Hexagonal Nb2S3Se from first principles

This crystal was derived from W2S3Se (P-6m2; itself made from WS2 by substitution) by replacing W by Nb.

How was it computed?
The geometry is from PBE+D3(BJ) (VASP, 450 eV cutoff) under symmetry constraints.

Computing times, on virtual CPUs of a shared server
Method | k-points | One run
PBE+D3(BJ) (VASP) | 11×11×1 | 3.7 min on 1 CPU
r2SCAN+rVV10 (VASP) | 11×11×1 | 42 min on 2 CPUs
One run is the wall time to compute the 12-atom cell from scratch, at fixed geometry with those k-points, plus any analysis of its bands, orbitals and charges, which differs between methods.

The density of states is a broadened average over interpolated bands, and can be 20% or more from the value at the Fermi level itself. The orbitals' densities at the program's own Fermi level add up to more than the PBE+D3(BJ) density of states. Two such values in three are over 10% too low, and some by half. The formation energy's elemental references include the S8 molecule.

Where are the atoms?
{"space_group": "P-6m2 (No. 187)", "abc_angstrom": [3.333, 3.333, 24.044], "angles": [90, 90, 120], "sites": [["S", "2i", 0.6667, 0.3333, 0.19], ["S", "2i", 0.6667, 0.3333, 0.319], ["S", "2h", 0.3333, 0.6667, 0.4355], ["Se", "2h", 0.3333, 0.6667, 0.0714], ["Nb", "1e", 0.6667, 0.3333, 0], ["Nb", "2h", 0.3333, 0.6667, 0.2547], ["Nb", "1f", 0.6667, 0.3333, 0.5]]}

What does the calculation predict?
Method | Formation energy (eV/atom) | Volume per atom (Å³) | Density of states within 0.4 eV of E_F (states/eV per atom)
PBE+D3(BJ) | −1.077 | 19.28 | 0.70

It has no band gap in PBE+D3(BJ), and the states at the Fermi level are mainly Nb d. The tight-binding model GFN1-xTB disagrees on the volume per atom, giving 16.39 Å³.